Computed properties of BaZrNb2O8 (P-3m1)

The starting structure is a calculated one from the Alexandria database (agm004879622).

Our DFT code relaxed the cell in r2SCAN, with our DFT code's soft PAW datasets, plane waves to 500 eV, Gaussian smearing of 0.02 eV. That geometry also served for the hybrid HSE06 (our DFT code). A copy was also relaxed with PBEsol (our DFT code) and the machine-learned potential MACE-MPA-0.

Computing times, on virtual CPUs of a shared AMD EPYC server
Method | k-points | One run
r2SCAN (our DFT code) | 5×5×4 | 49 s on 1 CPU
r2SCAN (VASP) | 5×5×4 | not given
PBEsol (our DFT code) | 5×5×4 | 28 s on 1 CPU
r2SCAN+D3(BJ)-ATM (our DFT code) | 5×5×4 | 46 s on 2 CPUs
HISS (our DFT code) | 3×3×2 | 49 s on 1 CPU
HSE06 (our DFT code) | 3×3×2 | 42 s on 1 CPU
HSE06 (Quantum ESPRESSO) | 3×3×2 | not given
MACE-MPA-0 | n/a | under 1 s on 1 CPU
One run is the wall time to compute the 12-atom cell from scratch, at fixed geometry with those k-points, plus any analysis of its bands, orbitals and charges, which differs between methods.

data_BaZrNb2O8
_symmetry_space_group_name_H-M 'P-3m1'
_symmetry_Int_Tables_number 164
_cell_length_a 5.902
_cell_length_b 5.902
_cell_length_c 7.245
_cell_angle_alpha 90
_cell_angle_beta 90
_cell_angle_gamma 120
loop_
_atom_site_label
_atom_site_fract_x
_atom_site_fract_y
_atom_site_fract_z
O1 0.6667 0.3333 0.0013
O2 0.1583 0.3167 0.319
Zr1 0 0 0.5
Nb1 0.3333 0.6667 0.2436
Ba1 0 0 0

Ba has 6 O at 2.82 Å; Zr has 6 O at 2.08 Å; Nb has 4 O at 1.77 to 1.87 Å.

At 0 K, PBEsol finds it unstable, with imaginary vibration at the zone centre (down to 51i cm⁻¹).

Property | r2SCAN | HSE06 | PBEsol | MACE-MPA-0
Band gap (eV) | 4.58 | 5.62 | 4.07 | n/a
Formation energy (eV/atom) | −3.152 | n/a | −2.948 | −2.998
Volume per atom (Å³) | 18.21 | n/a | 17.92 | 19.01
Bulk modulus (GPa) | n/a | n/a | 65 | 64
Harmonic-mean electron mass (m_e) | 0.988 | n/a | 0.956 | n/a
Harmonic-mean hole mass (m_e) | 2.88 | n/a | n/a | n/a

In r2SCAN the gap is indirect; the valence edge is mainly O p; the conduction edge is mainly Nb d and Zr d.